Crystal record: Ba3CaAg4Sn4 (C2)

This crystal was modelled from BaAgSn (Imm2) by replacing 25% of the Ba by Ca in an ordered pattern.

How was it computed?
Our DFT code relaxed the cell in r2SCAN, with our DFT code's soft PAW datasets, plane waves to 500 eV, Gaussian smearing of 0.1 eV. That geometry also served for MS2 (VASP). A copy was also relaxed with PBEsol (our DFT code) and the machine-learned potential MACE-MPA-0.

Computing times, on virtual CPUs of a shared AMD EPYC server
Method | k-points | One run
r2SCAN (our DFT code) | 5×5×4 | 3.9 min on 1 CPU
PBEsol (our DFT code) | 5×5×4 | 2.4 min on 1 CPU
MS2 (VASP) | 5×5×4 | not given
MACE-MPA-0 | n/a | under 1 s on 1 CPU
One run is the wall time to compute the 12-atom cell from scratch, at fixed geometry with those k-points, plus any analysis of its bands, orbitals and charges, which differs between methods.

The density of states is a broadened average over interpolated bands, and can be 20% or more from the value at the Fermi level itself.

Where are the atoms?
The crystal is monoclinic, C2 (No. 5), with a = 9.486 Å, b = 8.575 Å, c = 9.476 Å, β = 116.1°. Its sites are Ag 4c (0.390, 0.873, 0.105), 4c (0.108, 0.874, 0.383); Sn 4c (0.347, 0.204, 0.145), 4c (0.153, 0.203, 0.337); Ca 2a (0, 0.014, 0); Ba 2b (0, 0.500, 1/2), 4c (0.248, 0.076, 0.749).

What does the calculation predict?
Formation energy (eV/atom): r2SCAN gives −0.568, PBEsol gives −0.547, MACE-MPA-0 gives −0.519
Volume per atom (Å³): r2SCAN gives 28.84, PBEsol gives 27.47, MACE-MPA-0 gives 29.38
Bulk modulus (GPa): PBEsol gives 46, MACE-MPA-0 gives 33
Density of states within 0.4 eV of E_F (states/eV per atom): r2SCAN gives 0.30, PBEsol gives 0.37, MS2 gives 0.36
Shear modulus (GPa): PBEsol gives 24, MACE-MPA-0 gives 20
Debye temperature from elasticity (K): PBEsol gives 205, MACE-MPA-0 gives 188

It has no band gap in r2SCAN.

What is known of its stability?
At 0 K, r2SCAN finds no imaginary vibration at the zone centre. Its r2SCAN energy of mixing from BaAgSn and CaAgSn in the Imm2 structure is +12 meV/atom.